Relaxed structures: BSb

In a sheet of BSb, one B atom in 16 was replaced by Si or Ge. All runs used one cell of 32 atoms, in which the atoms and the in-plane lattice relaxed.

Si substituting for B in a sheet of BSb, 1 in 16, spin-polarized, relaxed in PBEsol (VASP):
32
Lattice="14.8769 0 0 -7.4384 12.8825 0 0 0 13" pbc="T T F"
Sb 1.871 1.078 6.065
Sb 13.006 1.078 6.065
Sb 7.438 10.722 6.098
Sb 5.585 1.068 6.417
Sb 9.292 1.068 6.417
B 5.578 3.22 6.434
B 9.298 3.22 6.434
Sb 3.719 4.301 6.408
Sb 11.158 4.301 6.408
B 7.438 6.441 6.443
Sb 5.572 7.511 6.428
Sb 9.305 7.511 6.428
B 3.722 0.02 6.476
B 11.155 0.02 6.476
B 1.878 3.213 6.462
B 12.998 3.213 6.462
Sb 0 4.284 6.5
Sb 7.438 4.293 6.452
B -3.717 6.442 6.526
B 3.717 6.442 6.526
B 5.593 9.649 6.488
B 9.283 9.649 6.488
Sb -3.727 10.74 6.53
Sb 3.727 10.74 6.53
B 0 12.879 6.53
B 0 6.431 6.606
B -1.867 9.666 6.617
B 1.867 9.666 6.617
Sb -1.861 7.513 6.653
Sb 1.861 7.513 6.653
Sb 0 10.737 6.658
Si 0 0.012 7.464

Ge substituting for B in a sheet of BSb, 1 in 16, spin-polarized, relaxed in PBEsol (VASP):
32
Lattice="14.8781 0.004 0 -7.4356 12.8868 0 0 0 13" pbc="T T F"
Ge -7.371 12.847 5.265
B 11.133 0.027 6.448
B 12.983 3.231 6.448
Sb -0.01 4.294 6.432
B -0.013 6.442 6.402
Sb -1.877 7.524 6.395
Sb 1.849 7.523 6.382
B -1.883 9.678 6.437
B 1.854 9.677 6.402
Sb -0.014 10.75 6.395
Sb 3.717 10.748 6.432
B 7.424 0.007 6.523
B 1.869 3.219 6.508
B 3.706 6.451 6.5
B 11.146 6.454 6.523
B 5.586 9.658 6.508
Sb -3.742 10.752 6.541
B 3.708 0.032 6.563
Sb 9.278 1.08 6.618
B 5.565 3.229 6.612
B 9.285 3.23 6.583
Sb 3.705 4.312 6.632
Sb 7.424 4.305 6.612
Sb 11.144 4.311 6.618
B 7.426 6.453 6.612
Sb 5.559 7.522 6.632
B 9.266 9.66 6.563
Sb 5.572 1.077 6.671
Sb 13.003 1.084 6.656
Sb 9.293 7.522 6.671
Sb 1.835 1.083 6.882
Sb 7.42 10.755 6.882
